Tetragonal LaY3O from first principles

LaY3O was derived from La4O (Pm-3m) by replacing 75% of the La by Y in an ordered pattern.

Our DFT code relaxed the cell in r2SCAN, with our DFT code's soft PAW datasets, plane waves to 500 eV, Gaussian smearing of 0.1 eV. A copy was also relaxed with the hybrid HSE06 (our DFT code), PBEsol (our DFT code) and the machine-learned potential MACE-MPA-0.

Computing times, on virtual CPUs of a shared AMD EPYC server
Method | k-points | One run
r2SCAN (our DFT code) | 8×8×8 | 36 s on 1 CPU
r2SCAN (VASP) | 8×8×8 | not given
PBEsol (our DFT code) | 8×8×8 | 24 s on 1 CPU
HSE06 (our DFT code) | 7×7×7 | 30 s on 4 CPUs
MACE-MPA-0 | n/a | under 1 s on 1 CPU
One run is the wall time to compute the 5-atom cell from scratch, at fixed geometry with those k-points, plus any analysis of its bands, orbitals and charges, which differs between methods.

HSE06 tends to make a metal's bands too wide and its moments too large, so a GGA is often nearer to measurement. The density of states is a broadened average over interpolated bands, and can be 20% or more from the value at the Fermi level itself.

The crystal is tetragonal, P4/mmm (No. 123), with a = 4.797 Å, c = 5.564 Å. Its sites are O 1d (1/2, 1/2, 1/2); Y 1a (0, 0, 0), 2e (0, 1/2, 1/2); La 1c (1/2, 1/2, 0).

Property | Method and value
Formation energy (eV/atom) | r2SCAN gives −1.207, HSE06 gives −1.121, PBEsol gives −1.168, MACE-MPA-0 gives −1.174
Volume per atom (Å³) | r2SCAN gives 25.60, HSE06 gives 25.72, PBEsol gives 24.29, MACE-MPA-0 gives 25.97
Bulk modulus (GPa) | HSE06 gives 56, PBEsol gives 63, MACE-MPA-0 gives 60
Density of states within 0.4 eV of E_F (states/eV per atom) | r2SCAN gives 1.10, HSE06 gives 0.94, PBEsol gives 1.12
Shear modulus (GPa) | HSE06 gives 32, PBEsol gives 35, MACE-MPA-0 gives 38
Debye temperature from elasticity (K) | HSE06 gives 272, PBEsol gives 283, MACE-MPA-0 gives 296

It has no band gap in r2SCAN. It has none in HSE06 either.

At 0 K, r2SCAN finds no imaginary vibration at the zone centre, though MACE-MPA-0 finds a vibration that is very soft or unstable.